Relaxed structures: Ga3Al5N7P

One point defect at a time was put into Ga3Al5N7P: Al-on-Ga antisite (site 1 of 3); P-on-Ga antisite (site 3 of 3). The perfect cell has 48 atoms. Its lattice was held, and the atoms relaxed.

Ga3Al5N7P (P3m1), relaxed in r2SCAN+D3(BJ):
{"group": "P3m1", "cell": {"a": 3.193, "c": 21.062}, "sites": [["Al", "1b", "1/3", "2/3", 0.122], ["Al", "1b", "1/3", "2/3", 0.3616], ["Al", "1b", "1/3", "2/3", 0.6489], ["Al", "1b", "1/3", "2/3", 0.8823], ["Al", "1c", "2/3", "1/3", 0.7656], ["Ga", "1c", "2/3", "1/3", 0.0025], ["Ga", "1c", "2/3", "1/3", 0.2422], ["Ga", "1c", "2/3", "1/3", 0.4822], ["N", "1b", "1/3", "2/3", 0.2117], ["N", "1b", "1/3", "2/3", 0.4515], ["N", "1b", "1/3", "2/3", 0.7387], ["N", "1b", "1/3", "2/3", 0.9719], ["N", "1c", "2/3", "1/3", 0.0954], ["N", "1c", "2/3", "1/3", 0.3352], ["N", "1c", "2/3", "1/3", 0.8551], ["P", "1c", "2/3", "1/3", 0.5929]]}

A neutral Al-on-Ga antisite (site 1 of 3) in Ga3Al5N7P (P3m1), 48-atom cell, relaxed in r2SCAN:
{"group": "P31m", "cell": {"a": 5.551, "c": 21.122}, "sites": [["Al", "1a", 0, 0, 0.2344], ["Al", "1a", 0, 0, 0.758], ["Al", "2b", "1/3", "2/3", 0.2343], ["Al", "3c", 0, 0.666, 0.3513], ["Al", "3c", 0, 0.6665, 0.1173], ["Al", "3c", 0, 0.6676, 0.8772], ["Al", "3c", 0, 0.668, 0.6392], ["Ga", "1a", 0, 0, 0.518], ["Ga", "1a", 0, 0, 0.9972], ["Ga", "2b", "1/3", "2/3", 0.5187], ["Ga", "2b", "1/3", "2/3", 0.758], ["Ga", "2b", "1/3", "2/3", 0.9969], ["N", "1a", 0, 0, 0.1447], ["N", "1a", 0, 0, 0.6675], ["N", "1a", 0, 0, 0.9043], ["N", "2b", "1/3", "2/3", 0.1447], ["N", "2b", "1/3", "2/3", 0.6651], ["N", "2b", "1/3", "2/3", 0.9036], ["N", "3c", 0, 0.6664, 0.0276], ["N", "3c", 0, 0.6665, 0.2614], ["N", "3c", 0, 0.6675, 0.5492], ["N", "3c", 0, 0.6747, 0.7873], ["P", "1a", 0, 0, 0.4069], ["P", "2b", "1/3", "2/3", 0.4074]]}

A neutral Al-on-Ga antisite (site 1 of 3) in Ga3Al5N7P (P3m1), 48-atom cell, relaxed in PBEsol:
{"group": "P31m", "cell": {"a": 5.548, "c": 21.165}, "sites": [["Al", "1a", 0, 0, 0.2332], ["Al", "1a", 0, 0, 0.7587], ["Al", "2b", "1/3", "2/3", 0.2331], ["Al", "3c", 0, 0.666, 0.3496], ["Al", "3c", 0, 0.6666, 0.1165], ["Al", "3c", 0, 0.6674, 0.8775], ["Al", "3c", 0, 0.668, 0.6404], ["Ga", "1a", 0, 0, 0.5198], ["Ga", "1a", 0, 0, 0.9968], ["Ga", "2b", "1/3", "2/3", 0.5205], ["Ga", "2b", "1/3", "2/3", 0.7586], ["Ga", "2b", "1/3", "2/3", 0.9965], ["N", "1a", 0, 0, 0.1436], ["N", "1a", 0, 0, 0.6683], ["N", "1a", 0, 0, 0.9042], ["N", "2b", "1/3", "2/3", 0.1436], ["N", "2b", "1/3", "2/3", 0.6659], ["N", "2b", "1/3", "2/3", 0.9036], ["N", "3c", 0, 0.6664, 0.0269], ["N", "3c", 0, 0.6666, 0.2601], ["N", "3c", 0, 0.6675, 0.5502], ["N", "3c", 0, 0.6741, 0.7876], ["P", "1a", 0, 0, 0.4079], ["P", "2b", "1/3", "2/3", 0.4084]]}

A neutral Al-on-Ga antisite (site 1 of 3) in Ga3Al5N7P (P3m1), 48-atom cell, relaxed in r2SCAN+D3(BJ):
{"group": "P31m", "cell": {"a": 5.531, "c": 21.062}, "sites": [["Al", "1a", 0, 0, 0.2344], ["Al", "1a", 0, 0, 0.7579], ["Al", "2b", "1/3", "2/3", 0.2343], ["Al", "3c", 0, 0.666, 0.3513], ["Al", "3c", 0, 0.6665, 0.1174], ["Al", "3c", 0, 0.6676, 0.8772], ["Al", "3c", 0, 0.668, 0.6392], ["Ga", "1a", 0, 0, 0.518], ["Ga", "1a", 0, 0, 0.9972], ["Ga", "2b", "1/3", "2/3", 0.5186], ["Ga", "2b", "1/3", "2/3", 0.758], ["Ga", "2b", "1/3", "2/3", 0.9969], ["N", "1a", 0, 0, 0.1447], ["N", "1a", 0, 0, 0.6675], ["N", "1a", 0, 0, 0.9044], ["N", "2b", "1/3", "2/3", 0.1447], ["N", "2b", "1/3", "2/3", 0.665], ["N", "2b", "1/3", "2/3", 0.9036], ["N", "3c", 0, 0.6664, 0.0276], ["N", "3c", 0, 0.6665, 0.2613], ["N", "3c", 0, 0.6675, 0.5492], ["N", "3c", 0, 0.6746, 0.7873], ["P", "1a", 0, 0, 0.407], ["P", "2b", "1/3", "2/3", 0.4076]]}

A neutral P-on-Ga antisite (site 3 of 3) in Ga3Al5N7P (P3m1), 48-atom cell, relaxed in r2SCAN:
48
Lattice="4.8075 2.7756 0 4.8075 -2.7756 0 0 0 -21.1215" pbc="T T T"
P 4.803 -0.923 -21.098
Ga 8.008 -0.923 -20.972
N 4.803 -0.923 -19.34
N 1.598 -0.923 -19.064
N 8.008 -0.923 -19.054
Al 1.61 0.903 -18.569
Al 7.981 0.929 -18.569
Al 4.818 0.951 -18.569
N 3.224 -1.838 -16.682
N 6.385 -1.832 -16.682
N 4.8 0.902 -16.682
Ga 1.598 -0.923 -16.039
Ga 4.803 -0.923 -15.99
Ga 8.008 -0.923 -16.031
N 1.598 -0.923 -14.071
N 8.008 -0.923 -14.067
N 4.803 -0.923 -14.045
Al 6.407 -1.85 -13.483
Al 4.803 0.93 -13.483
Al 8.006 0.927 -13.483
N 3.201 -1.848 -11.59
N 6.405 -1.848 -11.59
N 4.803 0.927 -11.59
Ga 1.598 -0.923 -10.93
Ga 4.803 -0.923 -10.92
Ga 8.008 -0.923 -10.928
P 1.598 -0.923 -8.596
P 4.803 -0.923 -8.565
P 8.008 -0.923 -8.591
Al 1.607 0.92 -7.398
Al 4.805 0.94 -7.398
Al 7.997 0.923 -7.398
N 1.607 0.921 -5.504
N 4.804 0.938 -5.504
N 7.998 0.923 -5.504
Al 1.598 -0.923 -4.898
Al 4.803 -0.923 -4.95
Al 8.008 -0.923 -4.907
N 4.803 -0.923 -3.087
N 1.598 -0.923 -2.982
N 8.008 -0.923 -3.011
Al 3.257 -1.854 -2.413
Al 6.382 -1.796 -2.413
Al 4.77 0.881 -2.413
N 3.824 -2.075 -0.568
N 6.291 -1.194 -0.568
N 4.294 0.501 -0.568
Ga 1.598 -0.923 -0.062

A neutral P-on-Ga antisite (site 3 of 3) in Ga3Al5N7P (P3m1), 48-atom cell, relaxed in PBEsol:
48
Lattice="4.8043 2.7738 0 4.8043 -2.7738 0 0 0 -21.1652" pbc="T T T"
P 4.8 -0.922 -21.127
Ga 8.003 -0.922 -20.998
N 4.8 -0.922 -19.377
N 1.597 -0.922 -19.113
N 8.003 -0.922 -19.087
Al 1.606 0.901 -18.612
Al 4.818 0.948 -18.612
Al 7.976 0.932 -18.612
N 3.222 -1.836 -16.722
N 6.38 -1.831 -16.722
N 4.797 0.901 -16.722
Ga 1.597 -0.922 -16.087
Ga 8.003 -0.922 -16.08
Ga 4.8 -0.922 -16.034
N 1.597 -0.922 -14.12
N 4.8 -0.922 -14.09
N 8.003 -0.922 -14.117
Al 6.404 -1.849 -13.538
Al 4.8 0.931 -13.538
Al 7.999 0.926 -13.538
N 6.402 -1.847 -11.635
N 4.8 0.928 -11.635
N 8.002 0.926 -11.635
Ga 1.597 -0.922 -10.989
Ga 4.8 -0.922 -10.984
Ga 8.003 -0.922 -10.988
P 1.597 -0.922 -8.629
P 4.8 -0.922 -8.608
P 8.003 -0.922 -8.625
Al 1.604 0.921 -7.376
Al 4.801 0.936 -7.376
Al 7.994 0.924 -7.376
N 1.606 0.921 -5.487
N 4.801 0.938 -5.487
N 7.993 0.923 -5.487
Al 1.597 -0.922 -4.882
Al 4.8 -0.922 -4.935
Al 8.003 -0.922 -4.89
N 4.8 -0.922 -3.072
N 1.597 -0.922 -2.964
N 8.003 -0.922 -2.997
Al 3.254 -1.852 -2.399
Al 6.379 -1.796 -2.399
Al 4.767 0.882 -2.399
N 3.827 -2.082 -0.559
N 6.291 -1.185 -0.559
N 4.281 0.501 -0.559
Ga 1.597 -0.922 -0.079

A neutral P-on-Ga antisite (site 3 of 3) in Ga3Al5N7P (P3m1), 48-atom cell, relaxed in r2SCAN+D3(BJ):
48
Lattice="4.7902 2.7656 0 4.7902 -2.7656 0 0 0 -21.0621" pbc="T T T"
P 4.786 -0.919 -21.036
Ga 7.979 -0.919 -20.909
N 4.786 -0.919 -19.283
N 1.592 -0.919 -19.019
N 7.979 -0.919 -18.998
Al 1.603 0.9 -18.518
Al 4.801 0.946 -18.518
Al 7.953 0.927 -18.518
N 3.212 -1.831 -16.636
N 6.362 -1.827 -16.636
N 4.784 0.899 -16.636
Ga 1.592 -0.919 -15.993
Ga 7.979 -0.919 -15.988
Ga 4.786 -0.919 -15.945
N 1.592 -0.919 -14.031
N 4.786 -0.919 -14.005
N 7.979 -0.919 -14.029
Al 6.384 -1.843 -13.445
Al 4.786 0.927 -13.445
Al 7.977 0.923 -13.445
N 3.189 -1.841 -11.558
N 6.382 -1.841 -11.558
N 4.786 0.924 -11.558
Ga 1.592 -0.919 -10.898
Ga 4.786 -0.919 -10.888
Ga 7.979 -0.919 -10.897
P 1.592 -0.919 -8.574
P 7.979 -0.919 -8.57
P 4.786 -0.919 -8.545
Al 1.602 0.917 -7.376
Al 4.787 0.936 -7.376
Al 7.968 0.92 -7.376
N 1.601 0.918 -5.488
N 4.787 0.935 -5.488
N 7.97 0.92 -5.488
Al 1.592 -0.919 -4.885
Al 4.786 -0.919 -4.935
Al 7.979 -0.919 -4.891
N 4.786 -0.919 -3.076
N 1.592 -0.919 -2.976
N 7.979 -0.919 -3.001
Al 3.243 -1.846 -2.404
Al 6.36 -1.792 -2.404
Al 4.755 0.88 -2.404
N 3.81 -2.07 -0.565
N 6.27 -1.189 -0.565
N 4.278 0.5 -0.565
Ga 1.592 -0.919 -0.068
